GaB3N2As2 (P-6m2)

GaB3N2As2 was built from AlB3N2As2 (P-6m2; itself made from BN by substitution) by replacing Al by Ga.

The geometry is from rev-vdW-DF2 (VASP, 520 eV cutoff) under symmetry constraints.

Computing times, on virtual CPUs of a shared Intel Xeon server
Method | k-points | One run
rev-vdW-DF2 (VASP) | 13×13×4 | 2.5 min on 1 CPU
HSE06 (VASP) | 7×7×2 | 3.4 min on 16 CPUs
RPA@r2SCAN (VASP) | n/a | 53 min on 16 CPUs
One run is the wall time to compute the 8-atom cell from scratch, at fixed geometry with those k-points, plus any analysis of its bands, orbitals and charges, which differs between methods. The RPA's time for a cell covers about twenty starts of its program, on the primitive cell and several k-meshes, which count as one run.

The cell's proportions changed by 27% as it relaxed. A machine-learned potential finds that this structure, once disturbed, distorts and gains at least 1452 meV per atom.

Method | Formation energy (eV/atom) | Volume per atom (Å³)
rev-vdW-DF2 | 1.587 | 17.16

It has no band gap in rev-vdW-DF2. r2SCAN+rVV10 in the program VASP has no result, as it relaxes the parent to another structure. The tight-binding model GFN1-xTB has no result, as its cell changes shape by over a third as it relaxes.

In rev-vdW-DF2 it is unstable against its elements. The RPA's numerical error is about 5 meV per atom in a crystal with a clear gap and 15 in one without, or at times three times that, so it doesn't resolve smaller differences. In RPA@r2SCAN (VASP), at the rev-vdW-DF2 geometry and so with some strain energy, this crystal's formation energy from the elements is 1.640 eV/atom.

The crystal is hexagonal (P-6m2). Its primitive cell in POSCAR format:
GaB3N2As2
1.0
3.3863 0 0
-1.6932 2.9326 0
0 0 13.8255
B N Ga As
3 2 1 2
Direct
0.6667 0.3333 0.7456
0 0 0
0.6667 0.3333 0.2544
0 0 0.7447
0 0 0.2553
0 0 0.5
0.3333 0.6667 0
0.3333 0.6667 0.5

Ga has 3 As at 1.96 Å.